Relaxed structures: AlB3N4

Hydrostatic pressure was applied to AlB3N4. The atoms and the lattice relaxed at each pressure.

AlB3N4 (P-43m), relaxed in TM (VASP):
{"group": "P-43m", "cell": {"a": 3.82}, "sites": [["Al", "1b", 0.5, 0.5, 0.5], ["B", "3d", 0, 0, 0.5], ["N", "4e", 0.2316, 0.2316, 0.7684]]}

AlB3N4 (P-43m), at 4 GPa, relaxed in r2SCAN (VASP):
{"group": "P-43m", "cell": {"a": 3.808}, "sites": [["Al", "1b", 0.5, 0.5, 0.5], ["B", "3d", 0, 0, 0.5], ["N", "4e", 0.232, 0.232, 0.768]]}

AlB3N4 (P-43m), at 4 GPa, relaxed in PBEsol (GPAW):
{"group": "P-43m", "cell": {"a": 3.805}, "sites": [["Al", "1b", 0.5, 0.5, 0.5], ["B", "3d", 0, 0, 0.5], ["N", "4e", 0.2306, 0.2306, 0.7694]]}

AlB3N4 (P-43m), at 4 GPa, relaxed in TM (VASP):
{"group": "P-43m", "cell": {"a": 3.804}, "sites": [["Al", "1b", 0.5, 0.5, 0.5], ["B", "3d", 0, 0, 0.5], ["N", "4e", 0.2315, 0.2315, 0.7685]]}

AlB3N4 (P-43m), at 8 GPa, relaxed in r2SCAN (VASP):
{"group": "P-43m", "cell": {"a": 3.793}, "sites": [["Al", "1b", 0.5, 0.5, 0.5], ["B", "3d", 0, 0, 0.5], ["N", "4e", 0.2318, 0.2318, 0.7682]]}

AlB3N4 (P-43m), at 8 GPa, relaxed in PBEsol (GPAW):
{"group": "P-43m", "cell": {"a": 3.79}, "sites": [["Al", "1b", 0.5, 0.5, 0.5], ["B", "3d", 0, 0, 0.5], ["N", "4e", 0.2305, 0.2305, 0.7695]]}

AlB3N4 (P-43m), at 8 GPa, relaxed in TM (VASP):
{"group": "P-43m", "cell": {"a": 3.79}, "sites": [["Al", "1b", 0.5, 0.5, 0.5], ["B", "3d", 0, 0, 0.5], ["N", "4e", 0.2314, 0.2314, 0.7686]]}

AlB3N4 (P-43m), at 16 GPa, relaxed in r2SCAN (VASP):
{"group": "P-43m", "cell": {"a": 3.766}, "sites": [["Al", "1b", 0.5, 0.5, 0.5], ["B", "3d", 0, 0, 0.5], ["N", "4e", 0.2316, 0.2316, 0.7684]]}

AlB3N4 (P-43m), at 16 GPa, relaxed in PBEsol (GPAW):
{"group": "P-43m", "cell": {"a": 3.763}, "sites": [["Al", "1b", 0.5, 0.5, 0.5], ["B", "3d", 0, 0, 0.5], ["N", "4e", 0.2303, 0.2303, 0.7697]]}

AlB3N4 (P-43m), at 16 GPa, relaxed in TM (VASP):
{"group": "P-43m", "cell": {"a": 3.762}, "sites": [["Al", "1b", 0.5, 0.5, 0.5], ["B", "3d", 0, 0, 0.5], ["N", "4e", 0.2312, 0.2312, 0.7688]]}
